Relaxed structures: InN

In InN, every In atom was replaced by Ti, Cr or Ta. Each began in the structure of InN, and the atoms and the lattice relaxed within its symmetry.

TiN (Fm-3m), held on the lattice of InN, relaxed in LDA (VASP):
{"group": "Fm-3m", "cell": {"a": 4.613}, "sites": [["N", "4a", 0, 0, 0], ["Ti", "4b", 0, 0, 0.5]]}
